Relaxed structures: Sn3Ge5

In Sn3Ge5, one Sn atom in 12 (site 1 of 3) was replaced by Al or Bi. All runs used one cell of 32 atoms, in which the atoms and the lattice relaxed.

Sn3Ge5 (Pmm2), relaxed in r2SCAN+D3(BJ):
{"group": "Pmm2", "cell": {"a": 4.214, "b": 8.482, "c": 6.021}, "sites": [["Ge", "1a", 0, 0, 0.9805], ["Ge", "2g", 0, 0.2371, 0.7426], ["Ge", "2h", 0.5, 0.2412, 0.5162], ["Sn", "1b", 0, 0.5, 0.9824], ["Sn", "1c", 0.5, 0, 0.2407], ["Sn", "1d", 0.5, 0.5, 0.2788]]}

Sn3Ge5 (Pmm2), relaxed in HSE06:
{"group": "Pmm2", "cell": {"a": 4.237, "b": 8.519, "c": 6.045}, "sites": [["Ge", "1a", 0, 0, 0.9811], ["Ge", "2g", 0, 0.2376, 0.7427], ["Ge", "2h", 0.5, 0.2416, 0.5158], ["Sn", "1b", 0, 0.5, 0.9833], ["Sn", "1c", 0.5, 0, 0.2409], ["Sn", "1d", 0.5, 0.5, 0.2776]]}

Sn3Ge5 (Pmm2), relaxed in HISS:
{"group": "Pmm2", "cell": {"a": 4.206, "b": 8.455, "c": 5.999}, "sites": [["Ge", "1a", 0, 0, 0.9811], ["Ge", "2g", 0, 0.2376, 0.7427], ["Ge", "2h", 0.5, 0.2416, 0.5158], ["Sn", "1b", 0, 0.5, 0.9834], ["Sn", "1c", 0.5, 0, 0.2409], ["Sn", "1d", 0.5, 0.5, 0.2775]]}

Al substituting for Sn (site 1 of 3) in Sn3Ge5 (Pmm2), 1 in 12, relaxed in r2SCAN:
{"group": "Fmm2", "cell": {"a": 16.724, "b": 16.982, "c": 12.109}, "sites": [["Al", "4a", 0, 0, 0.5049], ["Ge", "8c", 0, 0.1138, 0.3737], ["Ge", "8c", 0, 0.1207, 0.8664], ["Ge", "8d", 0.1182, 0, 0.6288], ["Ge", "8d", 0.1254, 0, 0.1351], ["Ge", "16e", 0.1233, 0.1181, 0.2553], ["Ge", "16e", 0.1251, 0.1166, 0.7517], ["Ge", "16e", 0.25, 0.1196, 0.8667], ["Sn", "4a", 0, 0, 0.0045], ["Sn", "8b", 0.25, 0.25, 0.4837], ["Sn", "8c", 0, 0.2481, 0.4817], ["Sn", "8d", 0.248, 0, 0.5066], ["Sn", "16e", 0.1243, 0.2499, 0.136]]}

Al substituting for Sn (site 1 of 3) in Sn3Ge5 (Pmm2), 1 in 12, relaxed in PBEsol:
{"group": "Fmm2", "cell": {"a": 16.69, "b": 16.95, "c": 12.091}, "sites": [["Al", "4a", 0, 0, 0.5049], ["Ge", "8c", 0, 0.1136, 0.3735], ["Ge", "8c", 0, 0.1207, 0.8662], ["Ge", "8d", 0.1181, 0, 0.6288], ["Ge", "8d", 0.1254, 0, 0.135], ["Ge", "16e", 0.1233, 0.1182, 0.2553], ["Ge", "16e", 0.1252, 0.1166, 0.7518], ["Ge", "16e", 0.2499, 0.1195, 0.3666], ["Sn", "4a", 0, 0, 0.0045], ["Sn", "8b", 0.25, 0.25, 0.4838], ["Sn", "8c", 0, 0.248, 0.4815], ["Sn", "8d", 0.248, 0, 0.5067], ["Sn", "16e", 0.1242, 0.25, 0.1361]]}

Al substituting for Sn (site 1 of 3) in Sn3Ge5 (Pmm2), 1 in 12, relaxed in r2SCAN+D3(BJ):
{"group": "Fmm2", "cell": {"a": 16.636, "b": 16.905, "c": 12.058}, "sites": [["Al", "4a", 0, 0, 0.5049], ["Ge", "8c", 0, 0.1137, 0.3737], ["Ge", "8c", 0, 0.1207, 0.8664], ["Ge", "8d", 0.1181, 0, 0.6288], ["Ge", "8d", 0.1255, 0, 0.1351], ["Ge", "16e", 0.1233, 0.1181, 0.2553], ["Ge", "16e", 0.1251, 0.1166, 0.7516], ["Ge", "16e", 0.25, 0.1196, 0.8667], ["Sn", "4a", 0, 0, 0.0045], ["Sn", "8b", 0.25, 0.25, 0.4836], ["Sn", "8c", 0, 0.2481, 0.4815], ["Sn", "8d", 0.248, 0, 0.5066], ["Sn", "16e", 0.1243, 0.2499, 0.1362]]}

Al substituting for Sn (site 1 of 3) in Sn3Ge5 (Pmm2), 1 in 12, relaxed in HSE06:
{"group": "Fmm2", "cell": {"a": 16.709, "b": 16.993, "c": 12.121}, "sites": [["Al", "4a", 0, 0, 0.5048], ["Ge", "8c", 0, 0.1141, 0.3738], ["Ge", "8c", 0, 0.1208, 0.8667], ["Ge", "8d", 0.1184, 0, 0.6288], ["Ge", "8d", 0.1254, 0, 0.1348], ["Ge", "16e", 0.1234, 0.1183, 0.2551], ["Ge", "16e", 0.1251, 0.1168, 0.7516], ["Ge", "16e", 0.25, 0.1197, 0.3669], ["Sn", "4a", 0, 0, 0.0043], ["Sn", "8b", 0.25, 0.25, 0.4837], ["Sn", "8c", 0, 0.2481, 0.4817], ["Sn", "8d", 0.2481, 0, 0.5064], ["Sn", "16e", 0.1243, 0.2499, 0.1362]]}

Bi substituting for Sn (site 1 of 3) in Sn3Ge5 (Pmm2), 1 in 12, relaxed in r2SCAN:
{"group": "Fmm2", "cell": {"a": 17.043, "b": 17.175, "c": 12.111}, "sites": [["Bi", "4a", 0, 0, 0.4946], ["Ge", "8c", 0, 0.125, 0.8662], ["Ge", "8c", 0, 0.13, 0.3603], ["Ge", "8d", 0.1203, 0, 0.1331], ["Ge", "8d", 0.1251, 0, 0.6399], ["Ge", "16e", 0.1186, 0.1264, 0.7469], ["Ge", "16e", 0.1199, 0.1248, 0.2439], ["Ge", "16e", 0.1212, 0.2499, 0.1336], ["Sn", "4a", 0, 0, 0.9944], ["Sn", "8b", 0.25, 0.25, 0.0133], ["Sn", "8c", 0, 0.2489, 0.9966], ["Sn", "8d", 0.2491, 0, 0.0123], ["Sn", "16e", 0.2498, 0.1253, 0.3675]]}

Bi substituting for Sn (site 1 of 3) in Sn3Ge5 (Pmm2), 1 in 12, relaxed in PBEsol:
{"group": "Fmm2", "cell": {"a": 17.02, "b": 17.121, "c": 12.081}, "sites": [["Bi", "4a", 0, 0, 0.4948], ["Ge", "8c", 0, 0.125, 0.8663], ["Ge", "8c", 0, 0.13, 0.3604], ["Ge", "8d", 0.1203, 0, 0.1331], ["Ge", "8d", 0.1251, 0, 0.6399], ["Ge", "16e", 0.1185, 0.1265, 0.7468], ["Ge", "16e", 0.12, 0.1247, 0.2439], ["Ge", "16e", 0.1211, 0.2499, 0.1337], ["Sn", "4a", 0, 0, 0.9944], ["Sn", "8b", 0.25, 0.25, 0.0134], ["Sn", "8c", 0, 0.249, 0.9968], ["Sn", "8d", 0.2491, 0, 0.0123], ["Sn", "16e", 0.2499, 0.1253, 0.3671]]}

Bi substituting for Sn (site 1 of 3) in Sn3Ge5 (Pmm2), 1 in 12, relaxed in r2SCAN+D3(BJ):
{"group": "Fmm2", "cell": {"a": 16.96, "b": 17.107, "c": 12.051}, "sites": [["Bi", "4a", 0, 0, 0.4946], ["Ge", "8c", 0, 0.125, 0.8663], ["Ge", "8c", 0, 0.13, 0.3604], ["Ge", "8d", 0.1203, 0, 0.1332], ["Ge", "8d", 0.125, 0, 0.6401], ["Ge", "16e", 0.1185, 0.1265, 0.7467], ["Ge", "16e", 0.1199, 0.1247, 0.2438], ["Ge", "16e", 0.1211, 0.2499, 0.1338], ["Sn", "4a", 0, 0, 0.9943], ["Sn", "8b", 0.25, 0.25, 0.0133], ["Sn", "8c", 0, 0.2489, 0.9966], ["Sn", "8d", 0.2491, 0, 0.0123], ["Sn", "16e", 0.2499, 0.1253, 0.3674]]}

Bi substituting for Sn (site 1 of 3) in Sn3Ge5 (Pmm2), 1 in 12, relaxed in HSE06:
{"group": "Fmm2", "cell": {"a": 17.043, "b": 17.181, "c": 12.113}, "sites": [["Bi", "4a", 0, 0, 0.4948], ["Ge", "8c", 0, 0.125, 0.8665], ["Ge", "8c", 0, 0.1297, 0.3609], ["Ge", "8d", 0.1205, 0, 0.133], ["Ge", "8d", 0.125, 0, 0.6394], ["Ge", "16e", 0.1187, 0.1265, 0.7468], ["Ge", "16e", 0.1201, 0.1247, 0.2441], ["Ge", "16e", 0.1213, 0.2499, 0.1335], ["Sn", "4a", 0, 0, 0.9945], ["Sn", "8b", 0.25, 0.25, 0.0128], ["Sn", "8c", 0, 0.249, 0.9968], ["Sn", "8d", 0.2492, 0, 0.0118], ["Sn", "16e", 0.2499, 0.1253, 0.3677]]}

Bi substituting for Sn (site 1 of 3) in Sn3Ge5 (Pmm2), 1 in 12, relaxed in HISS:
{"group": "Fmm2", "cell": {"a": 16.918, "b": 17.055, "c": 12.016}, "sites": [["Bi", "4a", 0, 0, 0.4948], ["Ge", "8c", 0, 0.125, 0.8665], ["Ge", "8c", 0, 0.1297, 0.3609], ["Ge", "8d", 0.1205, 0, 0.133], ["Ge", "8d", 0.125, 0, 0.6394], ["Ge", "16e", 0.1187, 0.1265, 0.7468], ["Ge", "16e", 0.1201, 0.1247, 0.2441], ["Ge", "16e", 0.1213, 0.2499, 0.1335], ["Sn", "4a", 0, 0, 0.9946], ["Sn", "8b", 0.25, 0.25, 0.0129], ["Sn", "8c", 0, 0.249, 0.9967], ["Sn", "8d", 0.2492, 0, 0.0118], ["Sn", "16e", 0.2499, 0.1253, 0.3677]]}
